Relaxed structures: Ca6S5

In Ca6S5, one S atom in 15 (site 3 of 3) was replaced by N, Cl or Sb. All runs used one cell of 33 atoms, in which the atoms and the lattice relaxed.

Ca6S5 (C2/m), relaxed in r2SCAN+D3(BJ):
{"group": "C2/m", "cell": {"a": 6.911, "b": 11.969, "c": 6.912, "beta": 109.48}, "sites": [["Ca", "4i", 0.2485, 0.5, 0.2508], ["Ca", "8j", 0.2487, 0.3343, 0.7488], ["S", "2a", 0, 0, 0], ["S", "4g", 0, 0.3328, 0], ["S", "4h", 0, 0.1666, 0.5]]}

N substituting for S (site 3 of 3) in Ca6S5 (C2/m), 1 in 15, spin-polarized, relaxed in r2SCAN:
33
Lattice="1.1518 -5.9845 6.5059 1.1518 5.9845 6.5059 -9.2288 0 6.5016" pbc="T T T"
S -1.153 2.003 3.27
Ca 0.258 -3.957 4.754
Ca 0.028 -0.016 4.898
Ca 0.042 3.971 4.921
S -9.209 -0.013 6.508
S -2.308 0.002 6.504
S 1.15 1.989 6.533
Ca -1.102 -5.97 8.093
Ca -1.169 -2.052 8.082
Ca -4.644 -0.016 8.111
Ca -8.07 1.99 8.133
Ca -1.167 2.016 8.126
Ca -7.957 -2.164 8.286
S -3.454 -2.004 9.75
S -3.464 2.003 9.739
S -0.011 3.98 9.765
Ca -5.889 -2.164 11.224
Ca -2.298 -3.968 11.389
Ca -2.363 0.014 11.422
Ca -5.776 1.99 11.378
Ca -2.296 3.933 11.433
S -4.615 -3.995 12.981
S -8.053 -1.968 13.046
S -1.157 -1.982 13.01
S -4.637 -0.013 13.002
S -1.157 1.96 13.01
S -4.641 4.016 12.97
Ca -3.507 -2.013 14.594
Ca -6.783 0.196 14.777
Ca -3.723 2.028 14.76
S -5.771 -1.98 16.261
N -5.771 1.99 16.261
Ca -4.759 0.196 17.745

N substituting for S (site 3 of 3) in Ca6S5 (C2/m), 1 in 15, spin-polarized, relaxed in PBEsol:
33
Lattice="1.1362 -5.9201 6.4338 1.1362 5.9201 6.4338 -9.1261 0 6.4335" pbc="T T T"
S -1.144 -1.978 3.225
S -1.134 1.978 3.234
Ca 0.24 -3.925 4.705
Ca 0.009 -0.014 4.853
Ca 0.032 3.939 4.861
S -2.285 0.003 6.434
S -9.096 -0.02 6.455
S 1.135 1.968 6.451
Ca -1.103 -5.907 8.008
Ca -1.155 -2.021 8.004
Ca -4.578 -0.014 8.015
Ca -1.152 1.989 8.045
Ca -7.875 -2.155 8.193
S -3.425 -1.978 9.642
S -3.435 1.978 9.634
N -6.848 -3.944 9.651
Ca -5.82 -2.155 11.108
Ca -2.281 -3.931 11.256
Ca -2.33 0.013 11.293
Ca -5.705 1.984 11.265
Ca -2.278 3.899 11.297
S -4.6 -0.02 12.846
S -4.594 3.979 12.834
S -4.568 -3.952 12.851
S -1.148 -1.97 12.868
S -7.965 -1.941 12.901
S -1.148 1.948 12.868
Ca -3.465 -1.981 14.441
Ca -6.854 -3.936 14.47
Ca -6.722 0.187 14.618
Ca -3.673 1.995 14.596
S -5.711 -1.967 16.084
Ca -4.701 0.187 17.55

N substituting for S (site 3 of 3) in Ca6S5 (C2/m), 1 in 15, spin-polarized, relaxed in r2SCAN+D3(BJ):
33
Lattice="1.1448 -5.9447 6.4638 1.1448 5.9447 6.4638 -9.1675 0 6.4586" pbc="T T T"
S -1.144 1.989 3.249
Ca 0.251 -3.936 4.728
Ca 0.034 -0.015 4.863
Ca 0.037 3.952 4.885
S -9.145 -0.018 6.472
S -2.293 0.002 6.462
S 1.143 1.978 6.489
Ca -1.103 -5.931 8.047
Ca -1.156 -2.03 8.034
Ca -4.619 -0.015 8.061
Ca -8.012 1.97 8.083
Ca -1.154 1.996 8.076
Ca -7.903 -2.143 8.232
S -3.431 -1.991 9.684
S -3.441 1.989 9.675
S -0.01 3.953 9.704
Ca -5.862 -5.752 11.164
Ca -5.85 -2.143 11.151
Ca -2.286 -3.949 11.312
Ca -2.337 0.013 11.341
Ca -5.741 1.97 11.299
Ca -2.285 3.914 11.354
S -4.583 -3.967 12.899
S -1.148 -1.971 12.926
S -4.608 -0.018 12.911
S -1.148 1.95 12.926
S -4.613 3.993 12.881
S -7.995 -1.952 12.966
Ca -3.478 -1.992 14.503
Ca -6.746 0.192 14.683
Ca -3.691 2.009 14.66
S -5.732 -1.969 16.155
N -5.732 1.977 16.155

Cl substituting for S (site 3 of 3) in Ca6S5 (C2/m), 1 in 15, relaxed in r2SCAN:
33
Lattice="1.157 -6.0225 6.5459 1.157 6.0225 6.5459 -9.2681 0 6.5413" pbc="T T T"
Ca -3.472 -2.004 4.903
Ca 0 0.007 4.901
Ca -3.472 2.005 4.91
Ca -6.891 -0.071 4.954
S -2.318 -0.006 6.544
S -5.791 -2.037 6.585
Ca -8.152 -1.932 8.129
Ca -4.552 -4.024 8.154
Ca -1.164 -2.004 8.186
Ca -4.636 0.007 8.188
Ca -1.165 2.005 8.179
Ca -4.629 4.012 8.189
Ca -1.156 6.016 8.182
Cl -6.952 -4.016 9.815
S -0.002 -4.016 9.81
S -3.499 -2.016 9.824
S -3.477 2.006 9.825
S 0.019 4.006 9.811
Ca 1.15 -2.011 11.445
Ca -5.752 -1.932 11.501
Ca -2.323 -0.007 11.453
Ca -5.795 2.012 11.453
Ca 1.073 1.999 11.481
S -8.113 -2.037 13.045
S -4.654 -4.011 13.068
S -1.161 -2.004 13.09
S -4.641 0.027 13.133
S -8.093 2.011 13.109
S -1.161 2.006 13.09
Ca -6.953 -4.01 14.723
Ca -7.013 -0.071 14.676
S -5.795 -1.981 16.361
S -6.949 0.027 19.589

Cl substituting for S (site 3 of 3) in Ca6S5 (C2/m), 1 in 15, relaxed in PBEsol:
33
Lattice="1.1434 -5.9558 6.4749 1.1434 5.9558 6.4749 -9.1667 0 6.4716" pbc="T T T"
S -1.127 -1.992 3.23
Ca -3.435 -1.981 4.849
Ca -0.001 0.007 4.85
Ca -6.819 -0.068 4.901
Ca -3.433 1.983 4.857
S -2.293 -3.968 6.474
S -5.728 -2.018 6.514
S -2.293 -0.006 6.474
S -2.293 3.972 6.474
Ca -8.062 -1.915 8.045
Ca -4.506 -3.978 8.069
Ca -1.151 -1.981 8.099
Ca -4.585 0.007 8.098
Ca -1.153 1.983 8.091
Ca -4.579 3.966 8.101
Ca -1.144 5.95 8.092
S -0.003 -3.973 9.704
S -3.459 -1.992 9.717
S -3.44 1.983 9.718
Ca 1.136 -1.99 11.321
Ca -2.299 -0.006 11.33
Ca -5.732 1.99 11.328
Ca -5.691 -1.915 11.375
Ca 1.063 1.978 11.354
S -4.603 -3.964 12.927
S -8.025 -2.018 12.905
S -4.592 0.026 12.99
S -8.006 1.992 12.967
Ca -6.934 -0.068 14.519
Ca -6.878 -3.966 14.566
S -5.733 -1.959 16.185
Cl -5.733 1.983 16.185
S -6.875 0.026 19.379

Cl substituting for S (site 3 of 3) in Ca6S5 (C2/m), 1 in 15, relaxed in r2SCAN+D3(BJ):
33
Lattice="1.1492 -5.9835 6.5022 1.1492 5.9835 6.5022 -9.2081 0 6.498" pbc="T T T"
Ca -3.453 -1.986 4.867
Ca -6.841 -0.068 4.915
Ca 0.007 0.007 4.866
Ca -3.452 1.987 4.874
S -2.303 -3.989 6.501
S -5.753 -2.026 6.542
S -2.303 -0.006 6.501
Ca -4.522 -4.004 8.106
Ca -1.153 -1.986 8.134
Ca -8.093 -1.916 8.08
Ca -4.613 0.007 8.136
Ca -8.054 1.994 8.126
Ca -1.154 1.987 8.127
Ca -4.596 3.991 8.137
Ca -1.155 5.977 8.13
S -0.002 -3.99 9.745
S 0.019 3.981 9.746
S -3.476 -2.003 9.758
S -3.455 1.993 9.759
Ca 1.139 -1.993 11.367
Ca -5.721 -1.916 11.419
Ca -2.302 -0.006 11.373
Ca -5.761 1.994 11.374
Ca 1.065 1.98 11.398
S -4.624 -3.983 12.98
S -8.061 -2.026 12.958
S -1.154 -1.992 13.003
S -4.613 0.026 13.045
S -8.041 2 13.022
Ca -6.973 -0.068 14.585
S -5.758 -1.968 16.252
Cl -5.758 1.993 16.252
S -6.903 0.026 19.459

Sb substituting for S (site 3 of 3) in Ca6S5 (C2/m), 1 in 15, spin-polarized, relaxed in r2SCAN:
33
Lattice="1.1727 -6.0673 6.6481 1.1727 6.0673 6.6481 -9.3688 0 6.639" pbc="T T T"
S -0.033 0.004 0.032
S -1.16 2.004 3.311
Ca -7.006 -0.047 5.036
Ca -0.088 -0.023 5.003
S 1.133 1.99 6.543
S -2.341 -4.018 6.645
S -5.827 -1.992 6.642
S 1.145 -1.992 6.649
S -2.341 -0.002 6.645
S -2.341 4.026 6.645
S -5.815 1.99 6.747
Ca -4.597 -4.031 8.267
Ca -1.164 -2.014 8.333
Ca -4.594 -0.023 8.287
Ca -1.166 2.022 8.309
Ca -4.668 4.059 8.344
Sb -7.026 -3.991 9.965
S -3.463 -1.994 9.984
S -3.522 2.004 9.98
S -7.026 3.969 9.965
S -0.047 4.073 9.954
Ca -2.344 -4.045 11.629
Ca 1.158 -2.009 11.594
Ca -2.317 -0.004 11.632
Ca -2.346 4.054 11.606
Ca 1.087 2.036 11.672
Ca -5.8 2.089 11.689
Ca -5.728 -2.054 11.769
S -4.65 0.004 13.258
Ca -7.15 4.013 14.808
Ca -7.079 -3.978 14.888
Ca -7.045 -0.047 14.893
Ca -0.02 -0.004 14.954

Sb substituting for S (site 3 of 3) in Ca6S5 (C2/m), 1 in 15, spin-polarized, relaxed in PBEsol:
33
Lattice="1.1523 -6.0044 6.5717 1.1523 6.0044 6.5717 -9.2541 0 6.5711" pbc="T T T"
Ca -0.049 -0.016 4.929
Ca -0.079 -3.972 4.983
Ca -6.937 -0.06 5.014
S 1.116 1.986 6.498
S -2.316 -3.99 6.572
S -5.754 -1.993 6.56
S 1.121 -1.993 6.584
S -2.316 0.001 6.572
S -5.749 1.986 6.645
S -2.316 3.998 6.572
Ca -4.554 -3.972 8.16
Ca -1.167 -2.007 8.22
Ca -4.584 -0.016 8.214
Ca -1.16 2.019 8.2
Ca -4.632 3.996 8.237
S -0.014 -4.01 9.85
S -0.059 4.026 9.847
Sb -6.944 -3.984 9.857
S -3.422 -1.979 9.868
S -3.466 1.995 9.865
S -6.944 3.947 9.857
Ca -2.321 -3.986 11.514
Ca 1.151 -2.008 11.478
Ca -2.322 -0.003 11.509
Ca -5.759 2.034 11.53
Ca -2.313 3.997 11.494
Ca -5.695 -1.989 11.601
S -4.586 0.004 13.127
S 2.258 0.004 13.159
Ca -6.95 -0.06 14.7
Ca -7.04 4.015 14.685
Ca -6.976 -3.971 14.756
Ca -0.006 -0.003 14.778

Sb substituting for S (site 3 of 3) in Ca6S5 (C2/m), 1 in 15, spin-polarized, relaxed in r2SCAN+D3(BJ):
33
Lattice="1.1659 -6.0275 6.6063 1.1659 6.0275 6.6063 -9.3069 0 6.596" pbc="T T T"
S -1.153 1.991 3.289
Ca -3.497 2.001 4.947
Ca -6.952 -0.048 5
Ca -0.077 -0.025 4.964
S 1.126 1.977 6.501
S 1.131 -6.02 6.634
S -2.325 -3.99 6.603
S -5.788 -1.982 6.602
S 1.138 -1.982 6.603
S -2.325 -0.003 6.603
S -2.325 3.998 6.603
S -5.776 1.977 6.704
Ca -4.56 -4.01 8.219
Ca -4.573 -0.025 8.242
Ca -1.152 -1.995 8.281
Ca -1.153 2.001 8.259
Ca -4.632 4.039 8.294
Sb -6.978 -3.962 9.901
S -3.44 -1.982 9.923
S -3.497 1.991 9.916
S -6.978 3.945 9.901
S -0.045 4.045 9.889
Ca 1.148 -1.989 11.518
Ca -2.332 4.032 11.531
Ca -2.294 -0.003 11.556
Ca 1.076 2.018 11.593
Ca -5.764 2.069 11.613
Ca -5.693 -2.033 11.694
S -4.616 0.007 13.178
Ca -7.098 3.995 14.714
Ca -7.027 -3.959 14.795
Ca -7.005 -0.048 14.802
Ca -0.024 -0.003 14.862
